Relaxed structures: PbCl2

One point defect at a time was put into PbCl2: Cl vacancy; Pb vacancy; Cu interstitial. The perfect cell has 24 atoms. Its lattice was held, and the atoms relaxed.

PbCl2 (Fm-3m), relaxed in r2SCAN (VASP):
{"group": "Fm-3m", "cell": {"a": 7.001}, "sites": [["Cl", "8c", 0.25, 0.25, 0.25], ["Pb", "4a", 0, 0, 0]]}

A neutral Cl vacancy in PbCl2 (Fm-3m), 24-atom cell, spin-polarized, relaxed in r2SCAN (VASP):
{"group": "F-43m", "cell": {"a": 14.003}, "sites": [["Cl", "4a", 0, 0, 0], ["Cl", "4b", 0, 0, 0.5], ["Cl", "4c", 0.25, 0.25, 0.25], ["Cl", "24f", 0, 0, 0.2501], ["Cl", "24g", 0.0028, 0.25, 0.75], ["Pb", "16e", 0.1246, 0.1246, 0.1246], ["Pb", "16e", 0.1254, 0.1254, 0.6254]]}

A neutral Cl vacancy in PbCl2 (Fm-3m), 24-atom cell, spin-polarized, relaxed in PBEsol (Quantum ESPRESSO):
{"group": "F-43m", "cell": {"a": 13.836}, "sites": [["Cl", "4a", 0, 0, 0], ["Cl", "4b", 0, 0, 0.5], ["Cl", "4c", 0.25, 0.25, 0.25], ["Cl", "24f", 0, 0, 0.2506], ["Cl", "24g", 0.006, 0.25, 0.75], ["Pb", "16e", 0.1233, 0.1233, 0.6233], ["Pb", "16e", 0.1245, 0.1245, 0.1245]]}

A neutral Pb vacancy in PbCl2 (Fm-3m), 24-atom cell, spin-polarized, relaxed in r2SCAN (VASP):
{"group": "Fm-3m", "cell": {"a": 14.003}, "sites": [["Cl", "32f", 0.1231, 0.1231, 0.3769], ["Cl", "32f", 0.1313, 0.1313, 0.1313], ["Pb", "4b", 0, 0, 0.5], ["Pb", "24d", 0, 0.25, 0.25]]}

A neutral Pb vacancy in PbCl2 (Fm-3m), 24-atom cell, spin-polarized, relaxed in PBEsol (Quantum ESPRESSO):
{"group": "Fm-3m", "cell": {"a": 13.836}, "sites": [["Cl", "32f", 0.1232, 0.1232, 0.3768], ["Cl", "32f", 0.1313, 0.1313, 0.1313], ["Pb", "4b", 0, 0, 0.5], ["Pb", "24d", 0, 0.25, 0.25]]}

A neutral Cu interstitial in PbCl2 (Fm-3m), 24-atom cell, spin-polarized, relaxed in r2SCAN (VASP):
25
Lattice="0 7.0013 7.0013 7.0013 0 7.0013 7.0013 7.0013 0" pbc="T T T"
Pb 3.536 3.539 0.072
Cl 1.838 1.83 1.783
Cl 5.232 5.318 1.783
Cu 3.535 1.31 3.48
Pb 0.127 3.539 3.481
Pb 6.943 3.539 3.478
Cl 5.231 1.83 5.176
Cl 1.838 5.318 5.176
Cl 5.233 5.324 5.178
Cl 5.304 8.818 5.248
Cl 8.849 8.825 5.167
Cl 8.564 5.219 5.452
Pb 3.534 3.539 6.887
Pb 7.036 0.159 6.98
Pb 7.036 7.152 6.98
Cl 5.507 5.219 8.509
Cl 8.564 12.225 8.509
Cl 8.767 8.818 8.712
Cl 12.3 8.814 8.717
Cl 8.838 5.324 8.783
Cl 5.222 8.825 8.794
Pb 10.536 7.064 10.481
Pb 10.536 12.683 10.481
Cl 8.773 8.814 12.244
Cl 12.508 12.225 12.453

A neutral Cu interstitial in PbCl2 (Fm-3m), 24-atom cell, spin-polarized, relaxed in PBEsol (Quantum ESPRESSO):
25
Lattice="0 6.9179 6.9179 6.9179 0 6.9179 6.9179 6.9179 0" pbc="T T T"
Pb 3.493 3.495 0.057
Cl 1.823 1.797 1.768
Cl 5.176 5.257 1.755
Cu 3.493 1.343 3.438
Pb 0.112 3.495 3.438
Pb 6.873 3.495 3.438
Cl 5.163 1.797 5.108
Cl 1.809 5.257 5.122
Cl 5.176 5.258 5.122
Cl 8.742 8.715 5.107
Cl 5.235 8.71 5.18
Cl 8.466 5.151 5.383
Pb 3.493 3.495 6.819
Pb 6.952 0.153 6.897
Pb 6.952 7.07 6.897
Cl 5.438 5.151 8.411
Cl 8.466 12.069 8.411
Cl 8.669 8.71 8.614
Cl 12.152 8.709 8.615
Cl 8.727 5.258 8.672
Cl 5.162 8.715 8.687
Pb 10.411 6.976 10.356
Pb 10.411 12.563 10.356
Cl 8.669 8.709 12.097
Cl 12.355 12.069 12.301
